Crystal record: LaRh4Ge2 (P42/mnm)

The starting structure is a calculated one from the Alexandria database (agm003456080).

r2SCAN: meta-GGA DFT (our DFT code), gave the structure
HSE06: hybrid DFT (our DFT code), at the r2SCAN geometry
PBEsol: plane-wave DFT (our DFT code), relaxed for itself
PET-OMAD-S: machine-learned potential, relaxed for itself

Computing times, on virtual CPUs of a shared AMD EPYC server
Method | k-points | One run
r2SCAN (our DFT code) | 4×4×8 | 79 s on 1 CPU
r2SCAN (VASP) | 4×4×8 | not given
PBEsol (our DFT code) | 4×4×8 | 68 s on 1 CPU
r2SCAN+SOC (our DFT code) | 4×4×8 | 66 s on 4 CPUs
HSE06 (our DFT code) | 4×4×8 | 96 s on 8 CPUs
PET-OMAD-S | n/a | under 1 s on 1 CPU
One run is the wall time to compute the 14-atom cell from scratch, at fixed geometry with those k-points, plus any analysis of its bands, orbitals and charges, which differs between methods.

HSE06 tends to make a metal's bands too wide and its moments too large, so a GGA is often nearer to measurement. The density of states is a broadened average over interpolated bands, and can be 20% or more from the value at the Fermi level itself.

Property | r2SCAN | HSE06 | PBEsol | PET-OMAD-S
Formation energy (eV/atom) | −0.723 | n/a | −0.704 | −0.714
Volume per atom (Å³) | 16.80 | n/a | 16.45 | 16.47
Bulk modulus (GPa) | n/a | n/a | 182 | 165
Density of states within 0.4 eV of E_F (states/eV per atom) | 0.65 | 0.48 | 0.70 | n/a
Shear modulus (GPa) | n/a | n/a | 68 | 61
Debye temperature from elasticity (K) | n/a | n/a | 341 | 325
Highest phonon at Γ (cm⁻¹) | n/a | n/a | 259 | 251

It has no band gap in r2SCAN, and the states at the Fermi level are mainly Rh d. It has none in HSE06 either.

At 0 K, PBEsol finds no imaginary vibration at the zone centre.

The crystal is tetragonal (P42/mnm). Its primitive cell in extended XYZ format, in Å:
14
Lattice="7.793 0 0 0 7.793 0 0 0 3.873" pbc="T T T"
Ge 2.129 2.129 0
Ge 5.664 5.664 0
Ge 1.768 6.025 1.937
Ge 6.025 1.768 1.937
Rh 1.238 4.497 0
Rh 6.555 3.296 0
Rh 7.192 5.135 1.937
Rh 0.601 2.658 1.937
Rh 5.135 7.192 1.937
Rh 2.658 0.601 1.937
Rh 3.296 6.555 0
Rh 4.497 1.238 0
La 0 0 0
La 3.896 3.896 1.937